Crystal record: LaHgHfBi3 (P21/m)

This crystal was modelled from LaZnHfAs3 (P21/m) by replacing Zn by Hg, then replacing As by Bi.

How was it computed?
r2SCAN: meta-GGA DFT (our DFT code), gave the structure
HSE06: hybrid DFT (our DFT code), relaxed for itself
PBEsol: plane-wave DFT (our DFT code), relaxed for itself
MACE-MPA-0: machine-learned potential, relaxed for itself

Computing times, on virtual CPUs of a shared AMD EPYC server
Method | k-points | One run
r2SCAN (our DFT code) | 5×9×4 | 80 s on 2 CPUs
PBEsol (our DFT code) | 5×9×4 | 2 min on 1 CPU
r2SCAN-L (VASP) | 5×9×4 | not given
r2SCAN+D3(BJ) (our DFT code) | 5×9×4 | 58 s on 2 CPUs
HISS (our DFT code) | 5×9×4 | 75 s on 16 CPUs
HSE06 (our DFT code) | 5×9×4 | 61 s on 16 CPUs
MACE-MPA-0 | n/a | under 1 s on 1 CPU
One run is the wall time to compute the 12-atom cell from scratch, at fixed geometry with those k-points, plus any analysis of its bands, orbitals and charges, which differs between methods.

HSE06 tends to make a metal's bands too wide and its moments too large, so a GGA is often nearer to measurement. The density of states is a broadened average over interpolated bands, and can be 20% or more from the value at the Fermi level itself.

Where are the atoms?
The crystal is monoclinic, P21/m (No. 11), with a = 8.436 Å, b = 4.335 Å, c = 9.968 Å, β = 104.0°. Its sites are Hg 2e (0.106, 3/4, 0.570); Bi 2e (0.909, 1/4, 0.132), 2e (0.429, 1/4, 0.134), 2e (0.362, 1/4, 0.529); La 2e (0.209, 3/4, 0.259); Hf 2e (0.319, 1/4, 0.822).

What is known of its stability?
At 0 K, r2SCAN finds no imaginary vibration at the zone centre.

What does the calculation predict?
Property | r2SCAN | HSE06 | PBEsol | MACE-MPA-0
Formation energy (eV/atom) | −0.475 | −0.502 | −0.426 | −0.377
Volume per atom (Å³) | 29.48 | 29.10 | 27.92 | 29.68
Bulk modulus (GPa) | n/a | n/a | 60 | 51
Density of states within 0.4 eV of E_F (states/eV per atom) | 0.36 | 0.31 | 0.44 | n/a
Shear modulus (GPa) | n/a | n/a | 24 | 10
Debye temperature from elasticity (K) | n/a | n/a | 160 | 107
Highest phonon at Γ (cm⁻¹) | 135 | n/a | 138 | 120

It has no band gap in r2SCAN. It has none in HISS or HSE06 either.